Relaxed structures from a DFT study of C on Al's site in AlP (F-43m)

They can include metastable forms and reference structures, such as a clean host or a free molecule. Learned potentials proposed many of the starting structures, and made any amorphous part.

A periodic cell (Al26CP27, charge +1), relaxed in DD-RSH-CAM:
54
Lattice="-8.2175 0 8.2175 0 8.2175 8.2175 -8.2175 8.2175 0" pbc="T T T"
Al -2.693 2.693 0.043
Al -5.514 5.517 0.034
Al -2.692 0.039 2.694
Al -5.475 2.743 2.741
Al -0.036 2.693 2.693
Al -8.186 5.518 2.703
Al -2.745 5.471 2.743
Al -5.518 8.188 2.7
P -4.108 4.108 4.111
P -6.845 6.852 4.114
P -9.581 9.586 4.119
Al -5.524 0.04 5.526
Al -8.176 2.693 5.524
Al -2.74 2.739 5.477
Al -5.475 5.473 5.473
Al -0.036 5.522 5.521
Al -8.213 8.213 5.491
Al -2.694 8.181 5.523
P -9.592 6.846 6.843
P -4.118 6.852 6.846
P -6.842 9.595 6.842
P -6.85 4.12 6.851
P -12.316 9.587 6.854
P -9.584 12.32 6.851
Al -5.525 2.693 8.18
Al -8.216 5.491 8.218
Al -2.697 5.522 8.181
Al -10.944 8.213 8.222
Al -5.49 8.214 8.216
Al -8.215 10.944 8.219
C -8.217 16.428 8.217
P -15.278 9.378 9.373
P -9.377 15.278 9.379
P -9.583 4.121 9.586
P -6.842 6.845 9.594
P -12.321 6.853 9.59
P -9.593 9.595 9.592
P -4.12 9.586 9.585
P -12.324 12.332 9.571
P -6.85 12.324 9.587
Al -8.219 8.215 10.944
Al -10.961 10.964 10.959
Al -13.687 13.693 10.964
P -9.589 6.851 12.316
P -12.323 9.582 12.33
P -6.85 9.588 12.314
P -15.081 12.333 12.327
P -9.577 12.329 12.328
P -12.328 15.091 12.326
Al -13.694 10.965 13.692
Al -10.964 13.697 13.688
P -12.324 12.329 15.076
P -9.374 9.382 15.28
P -15.272 15.277 15.277

A periodic cell (Al26CP27, charge -1), relaxed in DD-RSH-CAM:
54
Lattice="-8.2175 0 8.2175 0 8.2175 8.2175 -8.2175 8.2175 0" pbc="T T T"
Al -2.662 2.679 0.021
Al -5.477 2.759 2.739
P -4.101 4.124 4.121
P -6.856 6.86 4.104
P -9.59 9.594 4.104
Al -5.472 5.499 5.484
Al -8.217 8.233 5.482
Al -10.936 10.971 5.495
Al -8.197 2.678 5.558
Al -2.657 8.221 5.562
P -9.587 6.855 6.848
P -12.327 9.597 6.842
P -6.838 4.129 6.855
P -4.09 6.854 6.867
P -6.841 9.605 6.857
P -9.576 12.378 6.859
Al -8.209 5.492 8.225
C -16.423 8.228 8.232
Al -10.953 8.234 8.218
Al -5.465 8.229 8.229
Al -13.755 10.901 8.222
Al -8.216 10.983 8.222
Al -10.899 13.767 8.284
P -15.261 9.446 9.387
P -9.454 15.274 9.457
P -9.579 4.129 9.596
P -12.326 6.859 9.58
P -6.834 6.857 9.602
P -9.578 9.602 9.598
P -4.098 9.596 9.605
P -12.336 12.314 9.58
P -6.847 12.367 9.585
Al -8.211 2.684 10.896
Al -13.76 8.227 10.89
Al -8.262 13.766 10.907
Al -10.914 16.396 10.921
Al -10.952 5.494 10.966
Al -8.205 8.229 10.974
Al -10.959 10.968 10.977
Al -13.679 13.683 10.975
P -9.57 6.853 12.345
P -12.314 9.561 12.334
P -6.827 9.598 12.338
P -15.073 12.314 12.319
P -12.319 15.069 12.335
P -9.555 12.312 12.351
Al -13.674 10.964 13.693
Al -10.958 13.679 13.693
Al -13.729 16.398 13.742
Al -16.37 13.769 13.755
P -12.301 12.312 15.095
P -15.193 15.276 15.204
P -9.372 9.432 15.286
Al -13.741 13.768 16.391

A periodic cell (Al26CP27, charge -2, net moment 1 μB), relaxed in DD-RSH-CAM:
54
Lattice="-8.2175 0 8.2175 0 8.2175 8.2175 -8.2175 8.2175 0" pbc="T T T"
Al -5.489 5.502 0.026
C -7.674 7.669 0.536
Al -8.22 10.836 2.628
Al -8.195 5.506 2.722
Al -5.5 8.188 2.715
Al -5.457 2.704 2.762
P -4.089 4.104 4.127
P -6.823 6.828 4.144
P -9.602 9.563 4.089
Al -5.45 5.467 5.524
Al -8.216 8.21 5.47
Al -10.938 10.943 5.495
P -6.868 4.086 6.832
P -9.601 6.84 6.832
P -4.066 6.875 6.849
P -12.342 9.567 6.836
P -6.848 9.595 6.843
P -9.576 12.355 6.864
Al -8.224 5.458 8.21
Al -10.962 8.21 8.219
Al -5.457 8.223 8.218
Al -13.804 10.84 8.215
Al -8.207 10.971 8.229
Al -10.863 13.809 8.28
P -15.2 9.267 9.445
P -12.366 12.329 9.528
P -9.262 15.213 9.471
P -9.601 4.084 9.567
P -12.287 6.828 9.613
P -6.861 6.859 9.575
P -9.592 9.597 9.589
P -4.081 9.604 9.568
P -6.817 12.309 9.618
Al -10.881 16.371 10.837
Al -5.49 5.462 10.949
Al -10.998 10.985 10.933
Al -10.908 5.466 10.986
Al -8.217 8.223 10.98
P -12.363 9.598 12.289
P -15.127 12.326 12.291
P -9.615 12.367 12.283
P -12.372 15.11 12.285
P -9.586 6.876 12.372
P -6.868 9.606 12.356
Al -11.007 13.717 13.646
Al -10.927 8.331 13.729
Al -8.326 10.948 13.705
Al -13.719 10.982 13.656
Al -16.381 13.805 13.796
Al -13.81 16.379 13.775
P -12.367 12.364 15.038
P -9.542 9.578 15.112
P -15.17 15.21 15.39
Al -10.948 10.945 16.328

A periodic cell (Al26CP27, net moment 1 μB), relaxed in DD-RSH-CAM:
54
Lattice="-8.2175 0 8.2175 0 8.2175 8.2175 -8.2175 8.2175 0" pbc="T T T"
Al -2.679 2.678 0.029
Al -5.482 2.748 2.737
Al -0.023 2.682 2.681
Al -2.742 5.481 2.745
Al -5.538 8.191 2.679
P -4.105 4.11 4.108
P -6.859 6.85 4.112
P -9.594 9.586 4.107
Al -8.188 2.682 5.537
Al -5.471 5.479 5.472
Al -8.221 8.222 5.482
Al -2.68 8.19 5.541
Al -10.95 10.964 5.484
P -6.846 4.124 6.848
P -9.59 6.847 6.843
P -12.325 9.586 6.841
P -6.846 9.594 6.847
P -4.111 6.848 6.858
P -9.58 12.347 6.855
C -8.208 0.016 8.218
Al -5.533 2.684 8.193
Al -13.749 5.541 8.206
Al -8.217 5.486 8.218
Al -10.949 8.221 8.213
Al -5.48 8.222 8.221
Al -8.218 10.957 8.217
Al -10.908 13.754 8.238
P -15.279 9.404 9.366
P -9.421 15.29 9.411
P -9.587 4.121 9.588
P -6.843 6.849 9.589
P -12.321 6.853 9.577
P -9.587 9.593 9.59
P -4.111 9.587 9.595
P -12.335 12.316 9.575
P -6.854 12.343 9.58
Al -8.233 13.756 10.903
Al -10.917 16.417 10.914
Al -8.212 8.219 10.953
Al -10.962 10.957 10.965
Al -13.691 13.683 10.964
P -9.578 6.853 12.326
P -12.326 9.561 12.325
P -6.841 9.586 12.325
P -15.08 12.314 12.321
P -9.568 12.316 12.334
P -12.325 15.065 12.327
Al -13.686 10.955 13.691
Al -10.962 13.68 13.692
Al -16.418 13.757 13.746
Al -13.736 16.42 13.736
P -12.32 12.316 15.086
P -15.24 15.296 15.234
P -9.363 9.391 15.288

A periodic cell (Al26CP27, charge -3), relaxed in DD-RSH-CAM:
54
Lattice="-8.2175 0 8.2175 0 8.2175 8.2175 -8.2175 8.2175 0" pbc="T T T"
C -7.675 7.69 0.526
Al -8.206 10.814 2.621
Al -5.524 8.206 2.693
P -4.09 4.111 4.123
P -6.833 6.83 4.135
P -9.617 9.557 4.078
Al -5.457 5.474 5.524
Al -8.222 8.215 5.462
Al -10.937 10.942 5.498
P -6.866 4.086 6.837
P -9.604 6.833 6.825
P -4.054 6.87 6.848
P -12.35 9.561 6.827
P -6.845 9.597 6.842
P -9.581 12.378 6.864
Al -13.726 5.522 8.211
Al -8.223 5.461 8.214
Al -10.965 8.213 8.214
Al -5.445 8.222 8.218
Al -13.808 10.824 8.23
Al -8.213 10.981 8.222
Al -10.856 13.831 8.325
P -15.212 9.277 9.426
P -9.261 15.249 9.437
P -12.369 12.32 9.532
P -9.597 4.083 9.571
P -12.297 6.832 9.603
P -6.853 6.861 9.583
P -9.592 9.599 9.593
P -4.077 9.601 9.578
P -6.825 12.323 9.611
Al -10.874 16.322 10.816
Al -11.002 10.984 10.948
Al -8.231 13.75 10.914
Al -10.908 5.476 10.977
Al -8.218 8.221 10.99
Al -5.465 10.924 10.972
Al -13.698 13.672 10.961
P -12.355 9.577 12.296
P -15.127 12.317 12.291
P -9.598 12.355 12.292
P -12.372 15.108 12.288
P -9.588 6.872 12.385
P -6.862 9.602 12.36
Al -11.014 13.699 13.638
Al -10.911 8.338 13.748
Al -8.32 10.933 13.718
Al -13.705 10.981 13.652
Al -16.344 13.825 13.806
Al -13.825 16.339 13.782
P -9.515 9.566 15.141
P -12.356 12.349 15.054
P -15.192 15.239 15.387
Al -10.936 10.928 16.337
